Relaxed structures: RuAl2

A uniaxial stress strained RuAl2 along [001]. Positive strain is tensile. The atoms and the rest of the lattice relaxed, so that the only stress is the imposed one.

RuAl2 (I4/mmm), relaxed in N12 (VASP):
{"group": "I4/mmm", "cell": {"a": 3.134, "c": 8.346}, "sites": [["Al", "4e", 0, 0, 0.342], ["Ru", "2a", 0, 0, 0]]}

RuAl2 (I4/mmm), relaxed in AM05+SOC (VASP):
{"group": "I4/mmm", "cell": {"a": 3.118, "c": 8.428}, "sites": [["Al", "4e", 0, 0, 0.3408], ["Ru", "2a", 0, 0, 0]]}

RuAl2 (I4/mmm), +0.75% uniaxial strain along [001], relaxed in r2SCAN (our DFT code):
{"group": "I4/mmm", "cell": {"a": 3.116, "c": 8.504}, "sites": [["Al", "4e", 0, 0, 0.3415], ["Ru", "2a", 0, 0, 0]]}

RuAl2 (I4/mmm), +0.75% uniaxial strain along [001], relaxed in PBEsol (our DFT code):
{"group": "I4/mmm", "cell": {"a": 3.116, "c": 8.483}, "sites": [["Al", "4e", 0, 0, 0.3415], ["Ru", "2a", 0, 0, 0]]}

RuAl2 (I4/mmm), +0.75% uniaxial strain along [001], relaxed in N12 (VASP):
{"group": "I4/mmm", "cell": {"a": 3.127, "c": 8.408}, "sites": [["Al", "4e", 0, 0, 0.3426], ["Ru", "2a", 0, 0, 0]]}

RuAl2 (I4/mmm), +0.75% uniaxial strain along [001], relaxed in AM05+SOC (VASP):
{"group": "I4/mmm", "cell": {"a": 3.111, "c": 8.491}, "sites": [["Al", "4e", 0, 0, 0.3414], ["Ru", "2a", 0, 0, 0]]}

RuAl2 (I4/mmm), +0.75% uniaxial strain along [001], relaxed in HISS (our DFT code):
{"group": "I4/mmm", "cell": {"a": 3.092, "c": 8.476}, "sites": [["Al", "4e", 0, 0, 0.3427], ["Ru", "2a", 0, 0, 0]]}

RuAl2 (I4/mmm), +1.5% uniaxial strain along [001], relaxed in r2SCAN (our DFT code):
{"group": "I4/mmm", "cell": {"a": 3.11, "c": 8.568}, "sites": [["Al", "4e", 0, 0, 0.342], ["Ru", "2a", 0, 0, 0]]}

RuAl2 (I4/mmm), +1.5% uniaxial strain along [001], relaxed in PBEsol (our DFT code):
{"group": "I4/mmm", "cell": {"a": 3.109, "c": 8.546}, "sites": [["Al", "4e", 0, 0, 0.3421], ["Ru", "2a", 0, 0, 0]]}

RuAl2 (I4/mmm), +1.5% uniaxial strain along [001], relaxed in N12 (VASP):
{"group": "I4/mmm", "cell": {"a": 3.12, "c": 8.471}, "sites": [["Al", "4e", 0, 0, 0.3432], ["Ru", "2a", 0, 0, 0]]}

RuAl2 (I4/mmm), +1.5% uniaxial strain along [001], relaxed in AM05+SOC (VASP):
{"group": "I4/mmm", "cell": {"a": 3.105, "c": 8.554}, "sites": [["Al", "4e", 0, 0, 0.3419], ["Ru", "2a", 0, 0, 0]]}

RuAl2 (I4/mmm), +1.5% uniaxial strain along [001], relaxed in HISS (our DFT code):
{"group": "I4/mmm", "cell": {"a": 3.086, "c": 8.539}, "sites": [["Al", "4e", 0, 0, 0.3432], ["Ru", "2a", 0, 0, 0]]}

RuAl2 (I4/mmm), +2.25% uniaxial strain along [001], relaxed in r2SCAN (our DFT code):
{"group": "I4/mmm", "cell": {"a": 3.104, "c": 8.631}, "sites": [["Al", "4e", 0, 0, 0.3426], ["Ru", "2a", 0, 0, 0]]}

RuAl2 (I4/mmm), +2.25% uniaxial strain along [001], relaxed in PBEsol (our DFT code):
{"group": "I4/mmm", "cell": {"a": 3.103, "c": 8.609}, "sites": [["Al", "4e", 0, 0, 0.3427], ["Ru", "2a", 0, 0, 0]]}

RuAl2 (I4/mmm), +2.25% uniaxial strain along [001], relaxed in N12 (VASP):
{"group": "I4/mmm", "cell": {"a": 3.113, "c": 8.533}, "sites": [["Al", "4e", 0, 0, 0.3439], ["Ru", "2a", 0, 0, 0]]}

RuAl2 (I4/mmm), +2.25% uniaxial strain along [001], relaxed in AM05+SOC (VASP):
{"group": "I4/mmm", "cell": {"a": 3.099, "c": 8.617}, "sites": [["Al", "4e", 0, 0, 0.3425], ["Ru", "2a", 0, 0, 0]]}

RuAl2 (I4/mmm), +2.25% uniaxial strain along [001], relaxed in HISS (our DFT code):
{"group": "I4/mmm", "cell": {"a": 3.08, "c": 8.603}, "sites": [["Al", "4e", 0, 0, 0.3438], ["Ru", "2a", 0, 0, 0]]}

RuAl2 (I4/mmm), +2.25% uniaxial strain along [001], other dimensions held, relaxed in r2SCAN (our DFT code):
{"group": "I4/mmm", "cell": {"a": 3.123, "c": 8.631}, "sites": [["Al", "4e", 0, 0, 0.3425], ["Ru", "2a", 0, 0, 0]]}

RuAl2 (I4/mmm), +2.25% uniaxial strain along [001], other dimensions held, relaxed in PBEsol (our DFT code):
{"group": "I4/mmm", "cell": {"a": 3.122, "c": 8.609}, "sites": [["Al", "4e", 0, 0, 0.3426], ["Ru", "2a", 0, 0, 0]]}

RuAl2 (I4/mmm), +2.25% uniaxial strain along [001], other dimensions held, relaxed in N12 (VASP):
{"group": "I4/mmm", "cell": {"a": 3.134, "c": 8.533}, "sites": [["Al", "4e", 0, 0, 0.3438], ["Ru", "2a", 0, 0, 0]]}

RuAl2 (I4/mmm), +2.25% uniaxial strain along [001], other dimensions held, relaxed in AM05+SOC (VASP):
{"group": "I4/mmm", "cell": {"a": 3.118, "c": 8.617}, "sites": [["Al", "4e", 0, 0, 0.3425], ["Ru", "2a", 0, 0, 0]]}

RuAl2 (I4/mmm), +2.25% uniaxial strain along [001], other dimensions held, relaxed in HISS (our DFT code):
{"group": "I4/mmm", "cell": {"a": 3.098, "c": 8.603}, "sites": [["Al", "4e", 0, 0, 0.3438], ["Ru", "2a", 0, 0, 0]]}
